Computed properties of MgHg4Te5 (R3m)

The starting structure is that of HgTe (F-43m), with 1/5 of the Hg replaced by Mg in one ordered arrangement.

Method
Our DFT code relaxed the cell in r2SCAN, with our DFT code's soft PAW datasets, plane waves to 500 eV, Gaussian smearing of 0.02 eV. That geometry also served for the hybrid HSE06 (VASP). A copy was also relaxed with PBEsol (our DFT code) and the machine-learned potential SevenNet-l3i5.

Computing times, on virtual CPUs of a shared AMD EPYC server
Method | k-points | One run
r2SCAN (our DFT code) | 7×7×2 | 2.2 min on 2 CPUs
r2SCAN (VASP) | 7×7×2 | not given
PBEsol (our DFT code) | 7×7×2 | 2.6 min on 1 CPU
r2SCAN+D4 (our DFT code) | 7×7×2 | 2.6 min on 1 CPU
HISS (our DFT code) | 4×4×1 | 86 s on 2 CPUs
HSE06 (VASP) | 4×4×1 | not given
SevenNet-l3i5 | n/a | under 1 s on 1 CPU
One run is the wall time to compute the 10-atom cell from scratch, at fixed geometry with those k-points, plus any analysis of its bands, orbitals and charges, which differs between methods.

Spin-orbit coupling is left out of the properties listed below, though the crystal holds Hg and Te.

Structure
The crystal is trigonal (R3m). Its primitive cell in fractional coordinates:
a, b, c = 4.64, 4.64, 19.049 Å; α, β, γ = 97°, 97°, 60°
Mg 0.6005 0.6005 0.8015
Te 0.9487 0.9487 0.846
Te 0.5508 0.5508 0.6525
Te 0.1504 0.1504 0.4513
Te 0.75 0.75 0.25
Te 0.3495 0.3495 0.0485
Hg 0.9993 0.9993 0.9978
Hg 0.2006 0.2006 0.6019
Hg 0.8003 0.8003 0.401
Hg 0.3998 0.3998 0.1994

Mg has 4 Te at 2.81 Å; Hg has 4 Te at 2.84 to 2.86 Å.

Stability
At 0 K, SevenNet-l3i5 finds no imaginary vibration in a supercell of 40 atoms.

Properties
Property | Method and value
Band gap (eV) | r2SCAN gives 0.00, HSE06 gives 0.28, PBEsol gives 0.00
Formation energy (eV/atom) | r2SCAN gives −0.366, PBEsol gives −0.279, SevenNet-l3i5 gives −0.312
Volume per atom (Å³) | r2SCAN gives 35.16, PBEsol gives 34.27, SevenNet-l3i5 gives 36.59
Bulk modulus (GPa) | SevenNet-l3i5 gives 33

It has no band gap in r2SCAN. The hybrid HISS in our DFT code disagrees on the band gap, giving 0.55 eV.